Relaxed structures: NiFe

In NiFe, every Ni atom was replaced by Co or Pd. Each began in the structure of NiFe, and the atoms and the lattice relaxed within its symmetry.

PdFe (R-3m), held on the lattice of NiFe, spin-polarized, relaxed in PBE (VASP):
{"group": "R-3m", "cell": {"a": 2.512, "c": 12.402}, "sites": [["Fe", "3b", 0, 0, 0.5], ["Pd", "3a", 0, 0, 0]]}
